Relaxed structures: Ba3W2O9

In Ba3W2O9, every W atom was replaced by Mo or Te. Each began in the structure of Ba3W2O9, and the atoms and the lattice relaxed within its symmetry.

Ba3W2O9 (R-3m), relaxed in PBEsol (VASP):
{"group": "R-3m", "cell": {"a": 5.702, "c": 20.737}, "sites": [["Ba", "3a", 0, 0, 0], ["Ba", "6c", 0, 0, 0.2115], ["O", "9e", 0, 0.5, 0], ["O", "18h", 0.0122, 0.5061, 0.2282], ["W", "6c", 0, 0, 0.3945]]}

Ba3W2O9 (R-3m), relaxed in vdW-DF-cx (SIESTA):
{"group": "R-3m", "cell": {"a": 5.726, "c": 20.706}, "sites": [["Ba", "3a", 0, 0, 0], ["Ba", "6c", 0, 0, 0.2135], ["O", "9e", 0, 0.5, 0], ["O", "18h", 0.0121, 0.506, 0.2277], ["W", "6c", 0, 0, 0.3952]]}

Ba3Mo2O9 (R-3m), relaxed in PBEsol (VASP):
{"group": "R-3m", "cell": {"a": 5.692, "c": 20.587}, "sites": [["Ba", "3a", 0, 0, 0], ["Ba", "6c", 0, 0, 0.2146], ["Mo", "6c", 0, 0, 0.3957], ["O", "9e", 0, 0.5, 0], ["O", "18h", 0.0136, 0.5068, 0.2278]]}

Ba3Mo2O9 (R-3m), relaxed in r2SCAN (VASP):
{"group": "R-3m", "cell": {"a": 5.743, "c": 20.775}, "sites": [["Ba", "3a", 0, 0, 0], ["Ba", "6c", 0, 0, 0.2149], ["Mo", "6c", 0, 0, 0.3957], ["O", "9e", 0, 0.5, 0], ["O", "18h", 0.0166, 0.5083, 0.2284]]}

Ba3Mo2O9 (R-3m), relaxed in vdW-DF-cx (SIESTA):
{"group": "R-3m", "cell": {"a": 5.715, "c": 20.591}, "sites": [["Ba", "3a", 0, 0, 0], ["Ba", "6c", 0, 0, 0.216], ["Mo", "6c", 0, 0, 0.3961], ["O", "9e", 0, 0.5, 0], ["O", "18h", 0.0124, 0.5062, 0.2272]]}

Ba3Te2O9 (R-3m), unstable to distortion according to a learned potential, relaxed in PBEsol (VASP):
{"group": "R-3m", "cell": {"a": 5.743, "c": 20.973}, "sites": [["Ba", "3a", 0, 0, 0], ["Ba", "6c", 0, 0, 0.2081], ["O", "9e", 0, 0.5, 0], ["O", "18h", 0.0041, 0.5021, 0.2295], ["Te", "6c", 0, 0, 0.3939]]}

Ba3Te2O9 (R-3m), unstable to distortion according to a learned potential, relaxed in r2SCAN (VASP):
{"group": "R-3m", "cell": {"a": 5.764, "c": 21.133}, "sites": [["Ba", "3a", 0, 0, 0], ["Ba", "6c", 0, 0, 0.2076], ["O", "9e", 0, 0.5, 0], ["O", "18h", 0.0088, 0.5044, 0.2305], ["Te", "6c", 0, 0, 0.3931]]}
